Computed properties of AuFeV2O7 (C2)

The starting structure is that of Mn2V2O7 (C2/m), with Mn replaced by equal parts of Au and Fe in one ordered arrangement.

How was it computed?
The geometry is from PBE (VASP, 520 eV cutoff) under symmetry constraints. Values from the machine-learned potential PET-OMat-S follow a separate relaxation.

Computing times, on virtual CPUs of a shared server
Method | k-points | One run
PBE (VASP) | 5×5×5 | 3 min on 12 CPUs
PET-OMat-S | n/a | under 1 s on 1 CPU
One run is the wall time to compute the 11-atom cell from scratch, at fixed geometry with those k-points, plus any analysis of its bands, orbitals and charges, which differs between methods.

The spins were started parallel, and another order may lie lower.

What does the calculation predict?
Property | Method and value
Band gap (eV) | PBE gives 0.52
Formation energy (eV/atom) | PBE gives −1.701
Spin moment per atom (μB) | PBE gives 0.45
Volume per atom (Å³) | PBE gives 13.33, PET-OMat-S gives 13.55
Bulk modulus (GPa) | PET-OMat-S gives 75

In PBE the valence edge is mainly O p and Au d; the conduction edge is mainly Fe d.

What is known of its stability?
At 0 K, PET-OMat-S finds no imaginary vibration in a supercell of 22 atoms.

Where are the atoms?
Monoclinic, C2 (No. 5), with a = 7.270 Å, b = 8.253 Å, c = 5.097 Å, β = 106.5°
O 2b (0, 0.569, 1/2), 4c (0.285, 0.666, 0.198), 4c (0.168, 0.338, 0.245), 4c (0.115, 0.003, 0.283)
V 4c (0.288, 0.017, 0.592)
Fe 2a (0, 0.169, 0)
Au 2a (0, 0.713, 0)

V has 4 O at 1.68 to 1.81 Å; Fe has 6 O at 2.00 to 2.08 Å.